Relaxed structures: VZn2Al

Biaxial strain was applied to VZn2Al in the (100) plane. Positive strain is tensile. The atoms and the rest of the lattice relaxed, so that the only stress is the imposed one.

VZn2Al (P4/mmm), -1% biaxial strain in the (100) plane, relaxed in PBE (GPAW):
{"group": "Pmmm", "cell": {"a": 3.771, "b": 3.835, "c": 3.856}, "sites": [["Al", "1f", 0.5, 0.5, 0], ["V", "1a", 0, 0, 0], ["Zn", "1d", 0.5, 0, 0.5], ["Zn", "1g", 0, 0.5, 0.5]]}

VZn2Al (P4/mmm), -2% biaxial strain in the (100) plane, relaxed in PBE (GPAW):
{"group": "Pmmm", "cell": {"a": 3.733, "b": 3.817, "c": 3.86}, "sites": [["Al", "1d", 0.5, 0, 0.5], ["V", "1a", 0, 0, 0], ["Zn", "1f", 0.5, 0.5, 0], ["Zn", "1g", 0, 0.5, 0.5]]}

VZn2Al (P4/mmm), -3% biaxial strain in the (100) plane, relaxed in PBE (GPAW):
{"group": "Pmmm", "cell": {"a": 3.695, "b": 3.778, "c": 3.886}, "sites": [["Al", "1d", 0.5, 0, 0.5], ["V", "1a", 0, 0, 0], ["Zn", "1f", 0.5, 0.5, 0], ["Zn", "1g", 0, 0.5, 0.5]]}

VZn2Al (P4/mmm), -3% biaxial strain in the (100) plane, other dimensions held, relaxed in PBE (GPAW):
{"group": "Pmmm", "cell": {"a": 3.695, "b": 3.778, "c": 3.809}, "sites": [["Al", "1d", 0.5, 0, 0.5], ["V", "1a", 0, 0, 0], ["Zn", "1f", 0.5, 0.5, 0], ["Zn", "1g", 0, 0.5, 0.5]]}
